Crystal record: Zr3Ti3Mn2CoPd3 (Cmm2)

This crystal was derived from ZrTiCoPd (P4mm) by replacing 66.7% of the Co by Mn in an ordered pattern.

How was it computed?
Structure relaxed by r2SCAN in a DFT program. Relaxed separately: the hybrid HSE06 and PBEsol.

Computing times, on virtual CPUs of a shared AMD EPYC server
Method | k-points | One run
r2SCAN | 8×8×5 | 2.8 min on 1 CPU
PBEsol | 8×8×5 | 94 s on 1 CPU
r2SCAN (second run) | 8×8×5 | 1.9 min on 1 CPU
HSE06 | 8×8×5 | 2 min on 12 CPUs
One run is the wall time to compute the 12-atom cell from scratch, at fixed geometry with those k-points, plus any analysis of its bands, orbitals and charges, which differs between methods.

The properties listed below are for a state with no moment on Co or Mn. The formation energy's elemental references include antiferromagnetic fcc Mn. HSE06 tends to make a metal's bands too wide and its moments too large, so a GGA is often nearer to measurement. The density of states is a broadened average over interpolated bands, and can be 20% or more from the value at the Fermi level itself.

Where are the atoms?
The crystal is orthorhombic, Cmm2 (No. 35), with a = 4.250 Å, b = 12.735 Å, c = 6.932 Å. Its sites are Ti 4e (0, 0.3320, 0.457), 2a (0, 0, 0.460); Mn 4e (0, 0.1647, 0.258); Co 2b (0, 1/2, 0.270); Zr 4e (0, 0.3333, 0.009), 2a (0, 0, 0.006); Pd 4e (0, 0.1668, 0.698), 2b (0, 1/2, 0.701).

What does the calculation predict?
Property | r2SCAN | HSE06 | PBEsol
Formation energy (eV/atom) | −0.361 | −0.190 | −0.448
Volume per atom (Å³) | 15.63 | 15.61 | 15.23
Bulk modulus (GPa) | n/a | n/a | 167
Density of states within 0.4 eV of E_F (states/eV per atom) | 0.82 | 0.57 | 0.90
Shear modulus (GPa) | n/a | n/a | 43
Debye temperature from elasticity (K) | n/a | n/a | 310

It has no band gap in r2SCAN. It has none in HSE06 either.

What is known of its stability?
At 0 K, r2SCAN finds no imaginary vibration at the zone centre. Its r2SCAN energy of mixing from ZrTiCoPd and ZrTiMnPd in the P4mm structure is +10 meV/atom.